Relaxed structures: SnSiO4

A uniaxial stress strained SnSiO4 along [100]. Positive strain is tensile. Indices refer to the conventional cell of the ordered crystal (C2221). On the tetragonal axes of the simpler crystal in which Si and Sn aren't told apart, [100] is of the type <110>. The atoms and the rest of the lattice relaxed, so that the only stress is the imposed one.

SnSiO4 (C2221), +0.8% uniaxial strain along [100], relaxed in PBE (VASP):
{"group": "C222_1", "cell": {"a": 7.424, "b": 7.493, "c": 7.562}, "sites": [["O", "8c", 0.0289, 0.195, 0.4301], ["O", "8c", 0.1776, 0.4395, 0.2149], ["Si", "4b", 0, 0.3136, 0.25], ["Sn", "4a", 0.1895, 0, 0.5]]}

SnSiO4 (C2221), +1.6% uniaxial strain along [100], relaxed in PBE (VASP):
{"group": "C222_1", "cell": {"a": 7.407, "b": 7.552, "c": 7.554}, "sites": [["O", "8c", 0.0293, 0.1941, 0.43], ["O", "8c", 0.1777, 0.4373, 0.2147], ["Si", "4b", 0, 0.3121, 0.25], ["Sn", "4a", 0.1895, 0, 0.5]]}

SnSiO4 (C2221), +2.4% uniaxial strain along [100], relaxed in PBE (VASP):
{"group": "C222_1", "cell": {"a": 7.392, "b": 7.612, "c": 7.546}, "sites": [["O", "8c", 0.0299, 0.1931, 0.4298], ["O", "8c", 0.1778, 0.4351, 0.2144], ["Si", "4b", 0, 0.3106, 0.25], ["Sn", "4a", 0.1896, 0, 0.5]]}

SnSiO4 (C2221), +2.4% uniaxial strain along [100], other dimensions held, relaxed in PBE (VASP):
{"group": "C222_1", "cell": {"a": 7.443, "b": 7.612, "c": 7.57}, "sites": [["O", "8c", 0.0318, 0.1918, 0.4289], ["O", "8c", 0.1763, 0.4337, 0.2129], ["Si", "4b", 0, 0.3093, 0.25], ["Sn", "4a", 0.1915, 0, 0.5]]}
